Relaxed structures: MoRu2Co

The amount of Ti in MoRu2Co was varied, by putting it in place of one Mo atom in cells of 32 and 16 atoms. In each cell the atoms and the lattice relaxed.

MoRu2Co (P4/mmm), relaxed in AM05 (VASP):
{"group": "P4/mmm", "cell": {"a": 3.734, "c": 3.696}, "sites": [["Co", "1c", 0.5, 0.5, 0], ["Mo", "1a", 0, 0, 0], ["Ru", "2e", 0, 0.5, 0.5]]}

Ti substituting for Mo in MoRu2Co (P4/mmm), 25% Ti, relaxed in PBE (Quantum ESPRESSO):
{"group": "I4/mmm", "cell": {"a": 7.561, "c": 7.484}, "sites": [["Co", "8h", 0.2477, 0.2477, 0.5], ["Mo", "2b", 0, 0, 0.5], ["Mo", "4c", 0, 0.5, 0], ["Ru", "16n", 0, 0.2507, 0.2506], ["Ti", "2a", 0, 0, 0]]}

Ti substituting for Mo in MoRu2Co (P4/mmm), 25% Ti, relaxed in AM05 (VASP):
{"group": "I4/mmm", "cell": {"a": 7.46, "c": 7.397}, "sites": [["Co", "8h", 0.2479, 0.2479, 0.5], ["Mo", "2b", 0, 0, 0.5], ["Mo", "4c", 0, 0.5, 0], ["Ru", "16n", 0, 0.2505, 0.2504], ["Ti", "2a", 0, 0, 0]]}

Ti substituting for Mo in MoRu2Co (P4/mmm), 25% Ti, relaxed in r2SCAN (GPAW):
{"group": "I4/mmm", "cell": {"a": 7.527, "c": 7.443}, "sites": [["Co", "8h", 0.2479, 0.2479, 0.5], ["Mo", "2b", 0, 0, 0.5], ["Mo", "4c", 0, 0.5, 0], ["Ru", "16n", 0, 0.2506, 0.2506], ["Ti", "2a", 0, 0, 0]]}

Ti substituting for Mo in MoRu2Co (P4/mmm), 25% Ti, relaxed in PBEsol (CP2K):
{"group": "I4/mmm", "cell": {"a": 7.481, "c": 7.413}, "sites": [["Co", "8h", 0.2479, 0.2479, 0.5], ["Mo", "2b", 0, 0, 0.5], ["Mo", "4c", 0, 0.5, 0], ["Ru", "16n", 0, 0.2503, 0.2502], ["Ti", "2a", 0, 0, 0]]}
